Relaxed structures: BaMoO4

The amount of Ga in BaMoO4 was varied, by putting it in place of one Mo atom in cells of 48 and 24 atoms. In each cell the atoms and the lattice relaxed.

Ga substituting for Mo in BaMoO4 (I41/a), 12.5% Ga, spin-polarized, relaxed in HSE06:
{"group": "I-4", "cell": {"a": 7.965, "c": 25.68}, "sites": [["Ba", "4e", 0, 0, 0.2522], ["Ba", "4f", 0, 0.5, 0.0001], ["Ba", "8g", 0.2459, 0.7504, 0.1246], ["Ga", "2d", 0, 0.5, 0.75], ["Mo", "2a", 0, 0, 0], ["Mo", "2b", 0, 0, 0.5], ["Mo", "2c", 0, 0.5, 0.25], ["Mo", "8g", 0.2478, 0.2514, 0.6241], ["O", "8g", 0.0554, 0.8252, 0.0382], ["O", "8g", 0.0575, 0.8257, 0.5381], ["O", "8g", 0.0589, 0.3267, 0.2884], ["O", "8g", 0.0675, 0.3112, 0.7855], ["O", "8g", 0.0715, 0.1955, 0.6614], ["O", "8g", 0.0735, 0.6932, 0.9141], ["O", "8g", 0.0762, 0.6917, 0.4133], ["O", "8g", 0.0818, 0.1898, 0.1636]]}

Ga substituting for Mo in BaMoO4 (I41/a), 12.5% Ga, spin-polarized, relaxed in PBEsol:
{"group": "I-4", "cell": {"a": 7.888, "c": 25.325}, "sites": [["Ba", "4e", 0, 0, 0.2518], ["Ba", "4f", 0, 0.5, 0.0004], ["Ba", "8g", 0.2464, 0.2467, 0.8748], ["Ga", "2d", 0, 0.5, 0.75], ["Mo", "2a", 0, 0, 0], ["Mo", "2b", 0, 0, 0.5], ["Mo", "2c", 0, 0.5, 0.25], ["Mo", "8g", 0.2471, 0.2508, 0.6242], ["O", "8g", 0.0528, 0.8213, 0.0392], ["O", "8g", 0.0555, 0.8217, 0.5391], ["O", "8g", 0.0578, 0.3231, 0.2893], ["O", "8g", 0.0581, 0.309, 0.7878], ["O", "8g", 0.0666, 0.1961, 0.6621], ["O", "8g", 0.071, 0.6953, 0.9153], ["O", "8g", 0.0715, 0.6939, 0.4138], ["O", "8g", 0.0785, 0.1924, 0.1649]]}

Ga substituting for Mo in BaMoO4 (I41/a), 12.5% Ga, spin-polarized, relaxed in r2SCAN:
{"group": "I-4", "cell": {"a": 7.951, "c": 25.57}, "sites": [["Ba", "4e", 0, 0, 0.2521], ["Ba", "4f", 0, 0.5, 0.0003], ["Ba", "8g", 0.2459, 0.7518, 0.1248], ["Ga", "2d", 0, 0.5, 0.75], ["Mo", "2a", 0, 0, 0], ["Mo", "2b", 0, 0, 0.5], ["Mo", "2c", 0, 0.5, 0.25], ["Mo", "8g", 0.2475, 0.2513, 0.6242], ["O", "8g", 0.0539, 0.8233, 0.0387], ["O", "8g", 0.0565, 0.8238, 0.5387], ["O", "8g", 0.0582, 0.325, 0.2889], ["O", "8g", 0.0634, 0.3112, 0.7865], ["O", "8g", 0.0691, 0.1964, 0.6619], ["O", "8g", 0.0723, 0.6946, 0.9148], ["O", "8g", 0.0741, 0.6928, 0.4135], ["O", "8g", 0.0804, 0.1907, 0.1644]]}

Ga substituting for Mo in BaMoO4 (I41/a), 25% Ga, spin-polarized, relaxed in PBEsol:
24
Lattice="2.7859 -2.796 -6.333 2.7859 -2.796 6.333 -5.5713 -5.5914 0" pbc="T T T"
O -1.329 -6.317 -5.366
O 1.285 -4.96 -5.33
Ga 0 -8.387 -3.148
Ba 2.786 -5.592 -3.122
O -0.735 -6.992 -2.191
O 0.668 -4.102 -2.182
O -3.422 -7.114 -1.044
O -2.149 -4.069 -1.044
O 2.071 -7.05 -0.933
O 3.501 -4.133 -0.933
Mo -2.75 -8.385 -0.001
Mo 2.751 -8.39 -0.001
Ba -0.046 -5.546 0.005
Ba 0.046 -0.045 0.005
O -1.456 -7.662 0.967
O 1.502 -3.428 1.003
O -4.159 -6.348 2.217
O 1.481 -6.26 2.156
O 4.091 -4.923 2.156
O -1.412 -4.835 2.217
Ba 0 -8.387 3.124
Mo 2.786 -5.592 3.153
O -2.05 -6.987 4.142
O 2.118 -4.286 4.151

Ga substituting for Mo in BaMoO4 (I41/a), 25% Ga, spin-polarized, relaxed in r2SCAN:
24
Lattice="2.8123 -2.8143 -6.4068 2.8123 -2.8143 6.4068 -5.6263 -5.6303 0" pbc="T T T"
O -1.327 -6.357 -5.435
O 1.294 -5.019 -5.404
Ga -0.001 -8.444 -3.197
Ba 2.812 -5.629 -3.149
O -0.701 -7.025 -2.254
O 0.66 -4.124 -2.222
O -3.439 -7.16 -1.042
O -2.188 -4.1 -1.042
O 2.104 -7.114 -0.936
O 3.52 -4.144 -0.936
Mo 2.781 -8.454 0.001
Mo -2.783 -8.434 0.001
Ba -0.027 -5.571 0.008
Ba 0.026 -0.059 0.008
O -1.488 -7.717 0.972
O 1.518 -3.424 1.003
O 1.504 -6.29 2.192
O 4.12 -4.968 2.192
O -4.225 -6.346 2.282
O -1.402 -4.914 2.282
Ba -0.001 -8.444 3.149
Mo 2.812 -5.629 3.188
O -2.113 -7.049 4.152
O 2.152 -4.32 4.185
